Relaxed structures: YAgS2

In YAgS2, every S atom was replaced by Se or Te. Each began in the structure of YAgS2, and the atoms and the lattice relaxed within its symmetry.

YAgS2 (P3m1), relaxed in PBEsol (our DFT code):
{"group": "P3m1", "cell": {"a": 4.002, "c": 6.428}, "sites": [["Ag", "1a", 0, 0, 0.0065], ["S", "1a", 0, 0, 0.6268], ["S", "1c", "2/3", "1/3", 0.1754], ["Y", "1b", "1/3", "2/3", 0.4151]]}

YAgSe2 (P3m1), relaxed in PBEsol (our DFT code):
{"group": "P3m1", "cell": {"a": 4.168, "c": 6.71}, "sites": [["Ag", "1a", 0, 0, 0.0106], ["Se", "1a", 0, 0, 0.6289], ["Se", "1c", "2/3", "1/3", 0.1711], ["Y", "1b", "1/3", "2/3", 0.4131]]}

YAgSe2 (P3m1), relaxed in SCAN+rVV10 (VASP):
{"group": "P3m1", "cell": {"a": 4.181, "c": 6.836}, "sites": [["Ag", "1a", 0, 0, 0.0031], ["Se", "1a", 0, 0, 0.6288], ["Se", "1c", "2/3", "1/3", 0.1759], ["Y", "1b", "1/3", "2/3", 0.416]]}

YAgTe2 (P3m1), relaxed in PBEsol (our DFT code):
{"group": "P3m1", "cell": {"a": 4.437, "c": 7.122}, "sites": [["Ag", "1a", 0, 0, 0.0187], ["Te", "1a", 0, 0, 0.6358], ["Te", "1c", "2/3", "1/3", 0.1601], ["Y", "1b", "1/3", "2/3", 0.4092]]}

YAgTe2 (P3m1), relaxed in SCAN+rVV10 (VASP):
{"group": "P3m1", "cell": {"a": 4.463, "c": 7.176}, "sites": [["Ag", "1a", 0, 0, 0.0185], ["Te", "1a", 0, 0, 0.6368], ["Te", "1c", "2/3", "1/3", 0.1585], ["Y", "1b", "1/3", "2/3", 0.41]]}

YAgSe2 (P3m1), held on the lattice of YAgS2, relaxed in PBEsol (our DFT code):
{"group": "P3m1", "cell": {"a": 4.002, "c": 6.428}, "sites": [["Ag", "1a", 0, 0, 0.0141], ["Se", "1a", 0, 0, 0.6337], ["Se", "1c", "2/3", "1/3", 0.1659], ["Y", "1b", "1/3", "2/3", 0.4101]]}

YAgSe2 (P3m1), held on the lattice of YAgS2, relaxed in SCAN+rVV10 (VASP):
{"group": "P3m1", "cell": {"a": 4.015, "c": 6.565}, "sites": [["Ag", "1a", 0, 0, 0.0078], ["Se", "1a", 0, 0, 0.6341], ["Se", "1c", "2/3", "1/3", 0.1692], ["Y", "1b", "1/3", "2/3", 0.4127]]}
